Relaxed structures: CuIn5

In CuIn5, one Cu atom in 4 was replaced by Fe, Pt or Au. All runs used one cell of 24 atoms, in which the atoms and the lattice relaxed.

CuIn5 (I4/mcm), relaxed in PBEsol:
{"group": "I4/mcm", "cell": {"a": 6.951, "c": 11.325}, "sites": [["Cu", "4a", 0, 0, 0.25], ["In", "4c", 0, 0, 0], ["In", "16l", 0.1541, 0.3459, 0.1421]]}

Fe substituting for Cu in CuIn5 (I4/mcm), 1 in 4, spin-polarized, relaxed in PBEsol:
{"group": "P422", "cell": {"a": 7.018, "c": 10.952}, "sites": [["Cu", "1a", 0, 0, 0], ["Cu", "1c", 0.5, 0.5, 0], ["Cu", "1d", 0.5, 0.5, 0.5], ["Fe", "1b", 0, 0, 0.5], ["In", "2g", 0, 0, 0.2512], ["In", "2h", 0.5, 0.5, 0.2557], ["In", "8p", 0.1468, 0.3408, 0.6056], ["In", "8p", 0.1553, 0.3476, 0.8909]]}

Fe substituting for Cu in CuIn5 (I4/mcm), 1 in 4, spin-polarized, relaxed in r2SCAN (doubtful):
{"group": "P422", "cell": {"a": 7.125, "c": 10.996}, "sites": [["Cu", "1a", 0, 0, 0], ["Cu", "1c", 0.5, 0.5, 0], ["Cu", "1d", 0.5, 0.5, 0.5], ["Fe", "1b", 0, 0, 0.5], ["In", "2g", 0, 0, 0.25], ["In", "2h", 0.5, 0.5, 0.254], ["In", "8p", 0.1499, 0.3446, 0.6062], ["In", "8p", 0.155, 0.3484, 0.8919]]}

Pt substituting for Cu in CuIn5 (I4/mcm), 1 in 4, relaxed in PBEsol:
{"group": "P422", "cell": {"a": 7.031, "c": 11.07}, "sites": [["Cu", "1a", 0, 0, 0], ["Cu", "1c", 0.5, 0.5, 0], ["Cu", "1d", 0.5, 0.5, 0.5], ["In", "2g", 0, 0, 0.2476], ["In", "2h", 0.5, 0.5, 0.2506], ["In", "8p", 0.152, 0.3477, 0.6079], ["In", "8p", 0.1533, 0.3462, 0.8917], ["Pt", "1b", 0, 0, 0.5]]}

Pt substituting for Cu in CuIn5 (I4/mcm), 1 in 4, relaxed in r2SCAN:
{"group": "P422", "cell": {"a": 7.106, "c": 11.09}, "sites": [["Cu", "1a", 0, 0, 0], ["Cu", "1c", 0.5, 0.5, 0], ["Cu", "1d", 0.5, 0.5, 0.5], ["In", "2g", 0, 0, 0.2475], ["In", "2h", 0.5, 0.5, 0.2507], ["In", "8p", 0.1515, 0.348, 0.6075], ["In", "8p", 0.1528, 0.3465, 0.8921], ["Pt", "1b", 0, 0, 0.5]]}

Au substituting for Cu in CuIn5 (I4/mcm), 1 in 4, relaxed in PBEsol:
{"group": "P422", "cell": {"a": 6.933, "c": 11.539}, "sites": [["Au", "1b", 0, 0, 0.5], ["Cu", "1a", 0, 0, 0], ["Cu", "1c", 0.5, 0.5, 0], ["Cu", "1d", 0.5, 0.5, 0.5], ["In", "2g", 0, 0, 0.2486], ["In", "2h", 0.5, 0.5, 0.2432], ["In", "8p", 0.1525, 0.3438, 0.8928], ["In", "8p", 0.1599, 0.3542, 0.6101]]}

Au substituting for Cu in CuIn5 (I4/mcm), 1 in 4, relaxed in r2SCAN:
{"group": "P422", "cell": {"a": 7.154, "c": 11.145}, "sites": [["Au", "1b", 0, 0, 0.5], ["Cu", "1a", 0, 0, 0], ["Cu", "1c", 0.5, 0.5, 0], ["Cu", "1d", 0.5, 0.5, 0.5], ["In", "2g", 0, 0, 0.2454], ["In", "2h", 0.5, 0.5, 0.2463], ["In", "8p", 0.1527, 0.3465, 0.8932], ["In", "8p", 0.1567, 0.3541, 0.6094]]}
